Tetragonal AgLi2AsTe4 from first principles

AgLi2AsTe4 was derived from AgCu2AsTe4 (I-42m) by replacing Cu by Li.

Method
r2SCAN: meta-GGA DFT (VASP), gave the structure
HSE06: hybrid DFT (VASP), at the r2SCAN geometry
PBEsol: plane-wave DFT (VASP), relaxed for itself
PET-MAD-S 1.6: machine-learned potential, relaxed for itself

Computing times, on virtual CPUs of a shared Intel Xeon server
Method | k-points | One run
r2SCAN (VASP) | 9×9×9 | 5.4 min on 8 CPUs
PBEsol (VASP) | 9×9×9 | 3.1 min on 2 CPUs
HSE06 (VASP) | 5×5×5 | 18 min on 16 CPUs
PET-MAD-S 1.6 | n/a | under 1 s on 1 CPU
One run is the wall time to compute the 8-atom cell from scratch, at fixed geometry with those k-points, plus any analysis of its bands, orbitals and charges, which differs between methods.

Spin-orbit coupling is left out of the properties listed below, though the crystal holds Te.

Structure
data_AgLi2AsTe4
_symmetry_space_group_name_H-M 'I-42m'
_symmetry_Int_Tables_number 121
_cell_length_a 6.33
_cell_length_b 6.33
_cell_length_c 12.11
_cell_angle_alpha 90
_cell_angle_beta 90
_cell_angle_gamma 90
loop_
_atom_site_label
_atom_site_fract_x
_atom_site_fract_y
_atom_site_fract_z
Li1 0 0.5 0.25
As1 0 0 0.5
Ag1 0 0 0
Te1 0.2654 0.2654 0.1265

Li has 4 Te at 2.70 Å; Ag has 4 Te at 2.83 Å.

Properties
Property | Method and value
Band gap (eV) | r2SCAN gives 0.42, HSE06 gives 0.89, PBEsol gives 0.08
Formation energy (eV/atom) | r2SCAN gives −0.390, PBEsol gives −0.252, PET-MAD-S 1.6 gives −0.390
Volume per atom (Å³) | r2SCAN gives 30.33, PBEsol gives 29.22, PET-MAD-S 1.6 gives 29.97
Bulk modulus (GPa) | PET-MAD-S 1.6 gives 28
Harmonic-mean electron mass (m_e) | r2SCAN gives 0.243
Harmonic-mean hole mass (m_e) | r2SCAN gives 0.39

In r2SCAN the gap is indirect; the valence edge is mainly Te p; the conduction edge is mainly Te p and As s.

Stability
At 0 K, PET-MAD-S 1.6 finds no imaginary vibration in a supercell of 64 atoms.